Relaxed structures: MoPt

Biaxial strain was applied to MoPt in the (010) plane. Positive strain is tensile. Indices refer to the conventional cell of the ordered crystal (Pmma). On the hexagonal axes of the simpler crystal in which Mo and Pt aren't told apart, (010) is of the type {11-20}. The atoms and the rest of the lattice relaxed, so that the only stress is the imposed one.

MoPt (Pmma), +0.75% biaxial strain in the (010) plane, relaxed in PBEsol (our DFT code):
{"group": "Pmma", "cell": {"a": 4.487, "b": 2.708, "c": 4.949}, "sites": [["Mo", "2e", 0.25, 0, 0.1634], ["Pt", "2f", 0.25, 0.5, 0.6635]]}

MoPt (Pmma), +0.75% biaxial strain in the (010) plane, relaxed in LDA (Quantum ESPRESSO):
{"group": "Pmma", "cell": {"a": 4.459, "b": 2.69, "c": 4.916}, "sites": [["Mo", "2e", 0.25, 0, 0.1636], ["Pt", "2f", 0.25, 0.5, 0.6637]]}

MoPt (Pmma), +0.75% biaxial strain in the (010) plane, relaxed in r2SCAN (our DFT code):
{"group": "Pmma", "cell": {"a": 4.509, "b": 2.719, "c": 4.989}, "sites": [["Mo", "2e", 0.25, 0, 0.1616], ["Pt", "2f", 0.25, 0.5, 0.6623]]}

MoPt (Pmma), +0.75% biaxial strain in the (010) plane, relaxed in PBE (SIESTA):
{"group": "Pmma", "cell": {"a": 4.542, "b": 2.741, "c": 4.996}, "sites": [["Mo", "2e", 0.25, 0, 0.1631], ["Pt", "2f", 0.25, 0.5, 0.6644]]}

MoPt (Pmma), +1.5% biaxial strain in the (010) plane, relaxed in PBEsol (our DFT code):
{"group": "Pmma", "cell": {"a": 4.521, "b": 2.698, "c": 4.986}, "sites": [["Mo", "2e", 0.25, 0, 0.1632], ["Pt", "2f", 0.25, 0.5, 0.6631]]}

MoPt (Pmma), +1.5% biaxial strain in the (010) plane, relaxed in LDA (Quantum ESPRESSO):
{"group": "Pmma", "cell": {"a": 4.493, "b": 2.68, "c": 4.953}, "sites": [["Mo", "2e", 0.25, 0, 0.1635], ["Pt", "2f", 0.25, 0.5, 0.6632]]}

MoPt (Pmma), +1.5% biaxial strain in the (010) plane, relaxed in r2SCAN (our DFT code):
{"group": "Pmma", "cell": {"a": 4.543, "b": 2.709, "c": 5.026}, "sites": [["Mo", "2e", 0.25, 0, 0.1613], ["Pt", "2f", 0.25, 0.5, 0.6618]]}

MoPt (Pmma), +1.5% biaxial strain in the (010) plane, relaxed in PBE (SIESTA):
{"group": "Pmma", "cell": {"a": 4.575, "b": 2.731, "c": 5.034}, "sites": [["Mo", "2e", 0.25, 0, 0.1629], ["Pt", "2f", 0.25, 0.5, 0.6639]]}

MoPt (Pmma), +2.25% biaxial strain in the (010) plane, relaxed in PBEsol (our DFT code):
{"group": "Pmma", "cell": {"a": 4.554, "b": 2.689, "c": 5.023}, "sites": [["Mo", "2e", 0.25, 0, 0.163], ["Pt", "2f", 0.25, 0.5, 0.6627]]}

MoPt (Pmma), +2.25% biaxial strain in the (010) plane, relaxed in LDA (Quantum ESPRESSO):
{"group": "Pmma", "cell": {"a": 4.526, "b": 2.671, "c": 4.989}, "sites": [["Mo", "2e", 0.25, 0, 0.1633], ["Pt", "2f", 0.25, 0.5, 0.6629]]}

MoPt (Pmma), +2.25% biaxial strain in the (010) plane, relaxed in r2SCAN (our DFT code):
{"group": "Pmma", "cell": {"a": 4.576, "b": 2.701, "c": 5.063}, "sites": [["Mo", "2e", 0.25, 0, 0.161], ["Pt", "2f", 0.25, 0.5, 0.6613]]}

MoPt (Pmma), +2.25% biaxial strain in the (010) plane, relaxed in PBE (SIESTA):
{"group": "Pmma", "cell": {"a": 4.609, "b": 2.72, "c": 5.071}, "sites": [["Mo", "2e", 0.25, 0, 0.1628], ["Pt", "2f", 0.25, 0.5, 0.6636]]}

MoPt (Pmma), +2.25% biaxial strain in the (010) plane, other dimensions held, relaxed in PBEsol (our DFT code):
{"group": "Pmma", "cell": {"a": 4.554, "b": 2.719, "c": 5.023}, "sites": [["Mo", "2e", 0.25, 0, 0.1633], ["Pt", "2f", 0.25, 0.5, 0.6634]]}

MoPt (Pmma), +2.25% biaxial strain in the (010) plane, other dimensions held, relaxed in LDA (Quantum ESPRESSO):
{"group": "Pmma", "cell": {"a": 4.526, "b": 2.702, "c": 4.989}, "sites": [["Mo", "2e", 0.25, 0, 0.1636], ["Pt", "2f", 0.25, 0.5, 0.6636]]}

MoPt (Pmma), +2.25% biaxial strain in the (010) plane, other dimensions held, relaxed in r2SCAN (our DFT code):
{"group": "Pmma", "cell": {"a": 4.576, "b": 2.73, "c": 5.063}, "sites": [["Mo", "2e", 0.25, 0, 0.1613], ["Pt", "2f", 0.25, 0.5, 0.6621]]}

MoPt (Pmma), +2.25% biaxial strain in the (010) plane, other dimensions held, relaxed in PBE (SIESTA):
{"group": "Pmma", "cell": {"a": 4.609, "b": 2.753, "c": 5.071}, "sites": [["Mo", "2e", 0.25, 0, 0.163], ["Pt", "2f", 0.25, 0.5, 0.6645]]}
